Relaxed structures: W2MoC2Si

Shear strain was applied to W2MoC2Si between [001] and [010]. The strain is the decrease of the right angle between them, in hundredths of a radian. Indices refer to the conventional cell of the ordered crystal (Amm2). Only the atoms relaxed in the strained cells.

W2MoC2Si (Amm2), +2.25% shear strain between [001] and [010], relaxed in PBE (Quantum ESPRESSO):
{"group": "Pm", "cell": {"a": 2.944, "b": 2.841, "c": 8.898, "beta": 98.23}, "sites": [["C", "1b", 0.1219, 0.5, 0.2428], ["C", "1b", 0.7532, 0.5, 0.5327], ["Mo", "1a", 0.0407, 0, 0.0579], ["Si", "1b", 0.4604, 0.5, 0.8719], ["W", "1a", 0.2927, 0, 0.6216], ["W", "1a", 0.6644, 0, 0.3397]]}

W2MoC2Si (Amm2), +4.5% shear strain between [001] and [010], relaxed in PBE (Quantum ESPRESSO):
{"group": "Pm", "cell": {"a": 2.944, "b": 2.841, "c": 8.867, "beta": 96.97}, "sites": [["C", "1b", 0.1228, 0.5, 0.243], ["C", "1b", 0.7405, 0.5, 0.5327], ["Mo", "1a", 0.0523, 0, 0.0578], ["Si", "1b", 0.4825, 0.5, 0.8708], ["W", "1a", 0.2756, 0, 0.6224], ["W", "1a", 0.6596, 0, 0.3399]]}

W2MoC2Si (Amm2), +6.75% shear strain between [001] and [010], relaxed in PBE (Quantum ESPRESSO):
{"group": "Pm", "cell": {"a": 2.945, "b": 2.841, "c": 8.836, "beta": 95.71}, "sites": [["C", "1b", 0.1243, 0.5, 0.2431], ["C", "1b", 0.7284, 0.5, 0.5328], ["Mo", "1a", 0.0633, 0, 0.0576], ["Si", "1b", 0.5025, 0.5, 0.8692], ["W", "1a", 0.2594, 0, 0.6238], ["W", "1a", 0.6555, 0, 0.3402]]}
